Relaxed structures: Hf3Co4Ni2Si6

Biaxial strain was applied to Hf3Co4Ni2Si6 in the (001) plane. Positive strain is tensile. Indices refer to the conventional cell of the ordered crystal (F222). On the tetragonal axes of the simpler crystal in which Co and Ni aren't told apart, (001) is of the type {110}. The atoms and the rest of the lattice relaxed, so that the only stress is the imposed one.

Hf3Co4Ni2Si6 (F222), -0.5% biaxial strain in the (001) plane, relaxed in PBEsol (GPAW):
{"group": "F222", "cell": {"a": 5.205, "b": 9.571, "c": 15.73}, "sites": [["Co", "4a", 0, 0, 0], ["Co", "4b", 0, 0, 0.5], ["Co", "8g", 0, 0, 0.3334], ["Hf", "4c", 0.25, 0.25, 0.25], ["Hf", "8h", 0.25, 0.25, 0.5827], ["Ni", "8g", 0, 0, 0.167], ["Si", "8i", 0.25, 0.131, 0.75], ["Si", "16k", 0.2484, 0.1298, 0.417]]}

Hf3Co4Ni2Si6 (F222), +0.5% biaxial strain in the (001) plane, relaxed in PBEsol (GPAW):
{"group": "F222", "cell": {"a": 5.257, "b": 9.667, "c": 15.613}, "sites": [["Co", "4a", 0, 0, 0], ["Co", "4b", 0, 0, 0.5], ["Co", "8g", 0, 0, 0.1668], ["Hf", "4d", 0.25, 0.25, 0.75], ["Hf", "8h", 0.25, 0.25, 0.0827], ["Ni", "8g", 0, 0, 0.3331], ["Si", "8i", 0.25, 0.1312, 0.25], ["Si", "16k", 0.2481, 0.13, 0.917]]}

Hf3Co4Ni2Si6 (F222), +1% biaxial strain in the (001) plane, relaxed in PBEsol (GPAW):
{"group": "F222", "cell": {"a": 5.283, "b": 9.715, "c": 15.56}, "sites": [["Co", "4a", 0, 0, 0], ["Co", "4b", 0, 0, 0.5], ["Co", "8g", 0, 0, 0.3331], ["Hf", "4c", 0.25, 0.25, 0.25], ["Hf", "8h", 0.25, 0.25, 0.5827], ["Ni", "8g", 0, 0, 0.1669], ["Si", "8i", 0.25, 0.1313, 0.75], ["Si", "16k", 0.248, 0.13, 0.417]]}

Hf3Co4Ni2Si6 (F222), +1% biaxial strain in the (001) plane, other dimensions held, relaxed in PBEsol (GPAW):
{"group": "F222", "cell": {"a": 5.283, "b": 9.715, "c": 15.669}, "sites": [["Co", "4c", 0.25, 0.25, 0.25], ["Co", "4d", 0.25, 0.25, 0.75], ["Co", "8h", 0.25, 0.25, 0.0832], ["Hf", "4a", 0, 0, 0], ["Hf", "8g", 0, 0, 0.3327], ["Ni", "8h", 0.25, 0.25, 0.5831], ["Si", "8f", 0, 0.1189, 0.5], ["Si", "16k", 0.0019, 0.1202, 0.167]]}
